Relaxed structures: HfRu2IrO8

The amount of N in HfRu2IrO8 was varied, by putting it in place of one O atom (next to 2 Ir and 1 Ru) in cells of 24 and 12 atoms. In each cell the atoms and the lattice relaxed.

HfRu2IrO8 (P2/m), relaxed in PBE (Quantum ESPRESSO):
{"group": "P2/m", "cell": {"a": 4.623, "b": 3.174, "c": 9.228, "beta": 90.05}, "sites": [["Hf", "1a", 0, 0, 0], ["Ir", "1c", 0, 0, 0.5], ["O", "2m", 0.3129, 0, 0.3529], ["O", "2m", 0.3153, 0, 0.8347], ["O", "2n", 0.1903, 0.5, 0.5939], ["O", "2n", 0.2022, 0.5, 0.1035], ["Ru", "2n", 0.4997, 0.5, 0.2617]]}

HfRu2IrO8 (P2/m), relaxed in SCAN (GPAW):
{"group": "P2/m", "cell": {"a": 4.585, "b": 3.143, "c": 9.114, "beta": 90.06}, "sites": [["Hf", "1a", 0, 0, 0], ["Ir", "1c", 0, 0, 0.5], ["O", "2m", 0.3124, 0, 0.8342], ["O", "2m", 0.3129, 0, 0.3556], ["O", "2n", 0.1878, 0.5, 0.5944], ["O", "2n", 0.2042, 0.5, 0.1043], ["Ru", "2n", 0.4994, 0.5, 0.7375]]}

N substituting for O (next to 2 Ir and 1 Ru) in HfRu2IrO8 (P2/m), 6.25% N, relaxed in PBE (Quantum ESPRESSO):
24
Lattice="-4.6329 3.1659 -0.0034 4.6329 3.1659 0.0034 -0.0067 3.1659 -9.2407" pbc="T T T"
O -0.937 4.749 -8.275
O -0.948 7.915 -8.272
O -3.172 6.33 -7.714
O 1.461 6.333 -7.711
Ru -2.31 4.749 -6.837
Ru 2.3 4.749 -6.811
O -1.459 3.16 -5.978
O -1.459 6.338 -5.978
O -3.766 4.749 -5.496
O 0.887 4.749 -5.502
Ir -0.028 3.139 -4.593
Ir -0.028 6.359 -4.593
N 3.748 4.749 -3.75
O -0.894 4.749 -3.735
O 1.449 3.154 -3.268
O 1.449 6.344 -3.268
Ru 2.391 4.749 -2.493
Ru -2.323 4.749 -2.41
O -1.468 3.17 -1.521
O 3.165 3.162 -1.518
O 0.932 1.583 -0.958
O 0.919 4.749 -0.948
Hf 0.008 3.182 -0.01
Hf 0.008 6.316 -0.01

N substituting for O (next to 2 Ir and 1 Ru) in HfRu2IrO8 (P2/m), 12.5% N, relaxed in PBE (Quantum ESPRESSO):
12
Lattice="0 -3.1534 0 -4.651 0 -0.0061 -0.0122 0 -9.2457" pbc="T T T"
O -0.951 -1.577 -8.259
O -3.18 0 -7.727
Ru -2.336 -1.577 -6.832
O -1.473 0 -5.977
O -3.765 -1.577 -5.525
Ir -0.054 0 -4.569
N -0.894 -1.577 -3.735
O -3.193 0 -3.282
Ru -2.257 -1.577 -2.49
O -1.493 0 -1.501
O -3.742 -1.577 -0.962
Hf -4.636 0 -0.028

N substituting for O (next to 2 Ir and 1 Ru) in HfRu2IrO8 (P2/m), 12.5% N, relaxed in SCAN (GPAW):
12
Lattice="0 -3.1272 0 -4.5974 0 -0.0062 -0.0124 0 -9.1497" pbc="T T T"
O -0.953 -1.564 -8.166
O -3.167 0 -7.636
Ru -2.315 -1.564 -6.755
O -1.453 0 -5.9
O -3.728 -1.564 -5.464
Ir -0.052 0 -4.522
N -0.88 -1.564 -3.699
O -3.158 0 -3.266
Ru -2.227 -1.564 -2.471
O -1.454 0 -1.5
O -3.685 -1.564 -0.951
Hf -4.582 0 -0.03
